Al2B3N4P (Cm)

This crystal was built from Al2B3N4As (Cm; itself made from BN by substitution) by replacing As by P.

How was it computed?
We optimised the atoms and lattice with plane-wave PBEsol in VASP, keeping the symmetry. For comparison we relaxed it with the machine-learned potential PET-OMAD-S.

Computing times, on virtual CPUs of a shared server
Method | k-points | One run
PBEsol (VASP) | 11×11×11 | 3.7 min on 2 CPUs
PET-OMAD-S | n/a | under 1 s on 1 CPU
One run is the wall time to compute the 10-atom cell from scratch, at fixed geometry with those k-points, plus any analysis of its bands, orbitals and charges, which differs between methods.

The formation energy's elemental references include orthorhombic P.

Where are the atoms?
The crystal is monoclinic (Cm). Its primitive cell in POSCAR format:
Al2B3N4P
1.0
0 -2.8984 0
-4.6067 1.4492 -0.0985
-1.3839 1.4492 -6.5756
B N Al P
3 4 2 1
Direct
0.161 0.5902 0.7317
0.394 0.1936 0.5943
0.6058 0.7986 0.4131
0.9813 0.253 0.7095
0.1997 0.8618 0.5377
0.4309 0.4626 0.3993
0.6064 0.0129 0.1999
0.0358 0.0643 0.0074
0.8203 0.3913 0.2493
0.7647 0.6216 0.9078

Al has 3 N at 1.84 to 1.99 and 1 P at 2.29 to 2.30 Å.

What does the calculation predict?
Property | PBEsol | PET-OMAD-S
Band gap (eV) | 0.18 | n/a
Formation energy (eV/atom) | −0.803 | −0.804
Volume per atom (Å³) | 8.74 | 8.71
Bulk modulus (GPa) | n/a | 219

What is known of its stability?
At 0 K, PET-OMAD-S finds no imaginary vibration in a supercell of 40 atoms.